Relaxed structures: CsTaS3

Biaxial strain was applied to CsTaS3 in the (0001) plane. Positive strain is tensile. Indices refer to the conventional cell of the ordered crystal (P63mc). The atoms and the rest of the lattice relaxed, so that the only stress is the imposed one.

CsTaS3 (P63mc), -2% biaxial strain in the (0001) plane, relaxed in r2SCAN (VASP):
{"group": "P6_3mc", "cell": {"a": 7.268, "c": 6.053}, "sites": [["Cs", "2b", "1/3", "2/3", 0.7479], ["S", "6c", 0.1559, 0.3118, 0.2469], ["Ta", "2a", 0, 0, 0.0451]]}

CsTaS3 (P63mc), -2% biaxial strain in the (0001) plane, relaxed in PBEsol (Quantum ESPRESSO):
{"group": "P6_3mc", "cell": {"a": 7.103, "c": 5.946}, "sites": [["Cs", "2b", "1/3", "2/3", 0.7478], ["S", "6c", 0.1593, 0.3186, 0.2486], ["Ta", "2a", 0, 0, 0.0401]]}

CsTaS3 (P63mc), -1% biaxial strain in the (0001) plane, relaxed in r2SCAN (VASP):
{"group": "P6_3mc", "cell": {"a": 7.343, "c": 6.047}, "sites": [["Cs", "2b", "1/3", "2/3", 0.7474], ["S", "6c", 0.1545, 0.309, 0.247], ["Ta", "2a", 0, 0, 0.0453]]}

CsTaS3 (P63mc), -1% biaxial strain in the (0001) plane, relaxed in PBEsol (Quantum ESPRESSO):
{"group": "P6_3mc", "cell": {"a": 7.176, "c": 5.939}, "sites": [["Cs", "2b", "1/3", "2/3", 0.7473], ["S", "6c", 0.1579, 0.3157, 0.2487], ["Ta", "2a", 0, 0, 0.0403]]}

CsTaS3 (P63mc), +1% biaxial strain in the (0001) plane, relaxed in r2SCAN (VASP):
{"group": "P6_3mc", "cell": {"a": 7.491, "c": 6.034}, "sites": [["Cs", "2b", "1/3", "2/3", 0.7462], ["S", "6c", 0.1517, 0.3035, 0.2472], ["Ta", "2a", 0, 0, 0.0459]]}

CsTaS3 (P63mc), +1% biaxial strain in the (0001) plane, relaxed in PBEsol (Quantum ESPRESSO):
{"group": "P6_3mc", "cell": {"a": 7.321, "c": 5.927}, "sites": [["Cs", "2b", "1/3", "2/3", 0.7461], ["S", "6c", 0.155, 0.3101, 0.2489], ["Ta", "2a", 0, 0, 0.0408]]}

CsTaS3 (P63mc), +2% biaxial strain in the (0001) plane, relaxed in r2SCAN (VASP):
{"group": "P6_3mc", "cell": {"a": 7.565, "c": 6.029}, "sites": [["Cs", "2b", "1/3", "2/3", 0.7457], ["S", "6c", 0.1504, 0.3008, 0.2473], ["Ta", "2a", 0, 0, 0.0461]]}

CsTaS3 (P63mc), +2% biaxial strain in the (0001) plane, relaxed in PBEsol (Quantum ESPRESSO):
{"group": "P6_3mc", "cell": {"a": 7.393, "c": 5.923}, "sites": [["Cs", "2b", "1/3", "2/3", 0.7453], ["S", "6c", 0.1536, 0.3073, 0.2491], ["Ta", "2a", 0, 0, 0.0412]]}

CsTaS3 (P63mc), +2% biaxial strain in the (0001) plane, other dimensions held, relaxed in r2SCAN (VASP):
{"group": "P6_3mc", "cell": {"a": 7.565, "c": 6.04}, "sites": [["Cs", "2b", "1/3", "2/3", 0.7456], ["S", "6c", 0.1503, 0.3006, 0.2473], ["Ta", "2a", 0, 0, 0.0463]]}

CsTaS3 (P63mc), +2% biaxial strain in the (0001) plane, other dimensions held, relaxed in PBEsol (Quantum ESPRESSO):
{"group": "P6_3mc", "cell": {"a": 7.393, "c": 5.933}, "sites": [["Cs", "2b", "1/3", "2/3", 0.7452], ["S", "6c", 0.1536, 0.3071, 0.249], ["Ta", "2a", 0, 0, 0.0414]]}
